Relaxed structures: Rb3KH4

One point defect at a time was put into Rb3KH4: H vacancy (next to 6 Rb); K vacancy. The perfect cell has 32 atoms. Its lattice was held, and the atoms relaxed.

Rb3KH4 (Pm-3m), relaxed in r2SCAN+D3(BJ)-ATM (our DFT code):
{"group": "Pm-3m", "cell": {"a": 5.882}, "sites": [["H", "1b", 0.5, 0.5, 0.5], ["H", "3d", 0, 0, 0.5], ["K", "1a", 0, 0, 0], ["Rb", "3c", 0, 0.5, 0.5]]}

Rb3KH4 (Pm-3m), relaxed in WC (SIESTA):
{"group": "Pm-3m", "cell": {"a": 5.869}, "sites": [["H", "1b", 0.5, 0.5, 0.5], ["H", "3d", 0, 0, 0.5], ["K", "1a", 0, 0, 0], ["Rb", "3c", 0, 0.5, 0.5]]}

A neutral H vacancy (next to 6 Rb) in Rb3KH4 (Pm-3m), 32-atom cell, spin-polarized, relaxed in r2SCAN (our DFT code):
{"group": "Im-3m", "cell": {"a": 11.859}, "sites": [["H", "6b", 0, 0, 0.5], ["H", "24h", 0, 0.2514, 0.2514], ["K", "8c", 0.25, 0.25, 0.25], ["Rb", "12d", 0, 0.25, 0.5], ["Rb", "12e", 0, 0, 0.2578]]}

A neutral H vacancy (next to 6 Rb) in Rb3KH4 (Pm-3m), 32-atom cell, spin-polarized, relaxed in PBEsol (Quantum ESPRESSO):
{"group": "Im-3m", "cell": {"a": 11.696}, "sites": [["H", "6b", 0, 0, 0.5], ["H", "24h", 0, 0.2513, 0.2513], ["K", "8c", 0.25, 0.25, 0.25], ["Rb", "12d", 0, 0.25, 0.5], ["Rb", "12e", 0, 0, 0.2583]]}

A neutral H vacancy (next to 6 Rb) in Rb3KH4 (Pm-3m), 32-atom cell, spin-polarized, relaxed in r2SCAN+D3(BJ)-ATM (our DFT code):
{"group": "Im-3m", "cell": {"a": 11.763}, "sites": [["H", "6b", 0, 0, 0.5], ["H", "24h", 0, 0.2513, 0.2513], ["K", "8c", 0.25, 0.25, 0.25], ["Rb", "12d", 0, 0.25, 0.5], ["Rb", "12e", 0, 0, 0.2573]]}

A neutral H vacancy (next to 6 Rb) in Rb3KH4 (Pm-3m), 32-atom cell, spin-polarized, relaxed in WC (SIESTA):
{"group": "Im-3m", "cell": {"a": 11.738}, "sites": [["H", "6b", 0, 0, 0.5], ["H", "24h", 0, 0.251, 0.251], ["K", "8c", 0.25, 0.25, 0.25], ["Rb", "12d", 0, 0.25, 0.5], ["Rb", "12e", 0, 0, 0.2573]]}

A neutral K vacancy in Rb3KH4 (Pm-3m), 32-atom cell, spin-polarized, relaxed in r2SCAN (our DFT code):
{"group": "Im-3m", "cell": {"a": 11.859}, "sites": [["H", "8c", 0.25, 0.25, 0.25], ["H", "12d", 0, 0.25, 0.5], ["H", "12e", 0, 0, 0.2757], ["K", "6b", 0, 0, 0.5], ["Rb", "24h", 0, 0.2468, 0.2468]]}

A neutral K vacancy in Rb3KH4 (Pm-3m), 32-atom cell, spin-polarized, relaxed in PBEsol (Quantum ESPRESSO):
{"group": "Im-3m", "cell": {"a": 11.696}, "sites": [["H", "8c", 0.25, 0.25, 0.25], ["H", "12d", 0, 0.25, 0.5], ["H", "12e", 0, 0, 0.2755], ["K", "6b", 0, 0, 0.5], ["Rb", "24h", 0, 0.2468, 0.2468]]}

A neutral K vacancy in Rb3KH4 (Pm-3m), 32-atom cell, spin-polarized, relaxed in r2SCAN+D3(BJ)-ATM (our DFT code):
{"group": "Im-3m", "cell": {"a": 11.763}, "sites": [["H", "8c", 0.25, 0.25, 0.25], ["H", "12d", 0, 0.25, 0.5], ["H", "12e", 0, 0, 0.2749], ["K", "6b", 0, 0, 0.5], ["Rb", "24h", 0, 0.2465, 0.2465]]}

A neutral K vacancy in Rb3KH4 (Pm-3m), 32-atom cell, spin-polarized, relaxed in WC (SIESTA):
{"group": "Im-3m", "cell": {"a": 11.738}, "sites": [["H", "8c", 0.25, 0.25, 0.25], ["H", "12d", 0, 0.25, 0.5], ["H", "12e", 0, 0, 0.2759], ["K", "6b", 0, 0, 0.5], ["Rb", "24h", 0, 0.2469, 0.2469]]}
